Relaxed structures: MoN

A uniaxial stress strained MoN along [1-100]. Positive strain is tensile. The atoms and the rest of the lattice relaxed, so that the only stress is the imposed one.

MoN (P63mc), -1% uniaxial strain along [1-100], relaxed in r2SCAN (VASP) (doubtful: the cells may differ in a second way, such as a distortion that only some of them made, so their differences needn't come from the stated change):
{"group": "Cmce", "cell": {"a": 5.778, "b": 9.858, "c": 5.641}, "sites": [["Mo", "8d", 0.2257, 0, 0.5], ["Mo", "8f", 0, 0.2367, 0.5008], ["N", "8e", 0.25, 0.1674, 0.75], ["N", "8f", 0, 0.0822, 0.2281]]}

MoN (P63mc), -1% uniaxial strain along [1-100], relaxed in PBEsol (Quantum ESPRESSO) (doubtful: the cells may differ in a second way, such as a distortion that only some of them made, so their differences needn't come from the stated change):
{"group": "Cmce", "cell": {"a": 5.7, "b": 9.745, "c": 5.62}, "sites": [["Mo", "8d", 0.2321, 0, 0.5], ["Mo", "8f", 0, 0.2424, 0.5028], ["N", "8e", 0.25, 0.1673, 0.75], ["N", "8f", 0, 0.0825, 0.2346]]}

MoN (P63mc), -2% uniaxial strain along [1-100], relaxed in r2SCAN (VASP) (doubtful: the cells may differ in a second way, such as a distortion that only some of them made, so their differences needn't come from the stated change):
{"group": "Cmc2_1", "cell": {"a": 5.792, "b": 9.758, "c": 5.656}, "sites": [["Mo", "4a", 0, 0.012, 0.0104], ["Mo", "4a", 0, 0.4879, 0.0078], ["Mo", "8b", 0.2259, 0.25, 0.0091], ["N", "4a", 0, 0.1686, 0.7378], ["N", "4a", 0, 0.3314, 0.2805], ["N", "8b", 0.25, 0.4181, 0.7591]]}

MoN (P63mc), -2% uniaxial strain along [1-100], relaxed in PBEsol (Quantum ESPRESSO) (doubtful: the cells may differ in a second way, such as a distortion that only some of them made, so their differences needn't come from the stated change):
{"group": "Cmc2_1", "cell": {"a": 5.717, "b": 9.646, "c": 5.632}, "sites": [["Mo", "4a", 0, 0.0061, 0.0124], ["Mo", "4a", 0, 0.4933, 0.0061], ["Mo", "8b", 0.2322, 0.2503, 0.009], ["N", "4a", 0, 0.1684, 0.7445], ["N", "4a", 0, 0.3316, 0.2745], ["N", "8b", 0.25, 0.0819, 0.2588]]}

MoN (P63mc), -3% uniaxial strain along [1-100], relaxed in r2SCAN (VASP) (doubtful: the cells may differ in a second way, such as a distortion that only some of them made, so their differences needn't come from the stated change):
{"group": "Cmce", "cell": {"a": 5.806, "b": 9.659, "c": 5.67}, "sites": [["Mo", "8d", 0.2263, 0, 0.5], ["Mo", "8f", 0, 0.2391, 0.5016], ["N", "8e", 0.25, 0.1689, 0.75], ["N", "8f", 0, 0.0804, 0.2291]]}

MoN (P63mc), -3% uniaxial strain along [1-100], relaxed in PBEsol (Quantum ESPRESSO) (doubtful: the cells may differ in a second way, such as a distortion that only some of them made, so their differences needn't come from the stated change):
{"group": "Cmc2_1", "cell": {"a": 5.733, "b": 9.548, "c": 5.645}, "sites": [["Mo", "4a", 0, 0.0052, 0.0124], ["Mo", "4a", 0, 0.4946, 0.0059], ["Mo", "8b", 0.2326, 0.2501, 0.0091], ["N", "4a", 0, 0.1694, 0.7448], ["N", "4a", 0, 0.3306, 0.2737], ["N", "8b", 0.25, 0.081, 0.259]]}

MoN (P63mc), -3% uniaxial strain along [1-100], other dimensions held, relaxed in r2SCAN (VASP) (doubtful: the cells may differ in a second way, such as a distortion that only some of them made, so their differences needn't come from the stated change):
{"group": "Cmce", "cell": {"a": 5.749, "b": 9.659, "c": 5.64}, "sites": [["Mo", "8d", 0.2272, 0, 0.5], ["Mo", "8f", 0, 0.2394, 0.5011], ["N", "8e", 0.25, 0.1684, 0.75], ["N", "8f", 0, 0.081, 0.229]]}

MoN (P63mc), -3% uniaxial strain along [1-100], other dimensions held, relaxed in PBEsol (Quantum ESPRESSO) (doubtful: the cells may differ in a second way, such as a distortion that only some of them made, so their differences needn't come from the stated change):
{"group": "Cmc2_1", "cell": {"a": 5.683, "b": 9.548, "c": 5.611}, "sites": [["Mo", "4a", 0, 0.0054, 0.0117], ["Mo", "4a", 0, 0.4948, 0.0064], ["Mo", "8b", 0.2335, 0.2499, 0.0091], ["N", "4a", 0, 0.1688, 0.7447], ["N", "4a", 0, 0.3312, 0.2733], ["N", "8b", 0.25, 0.4185, 0.7593]]}
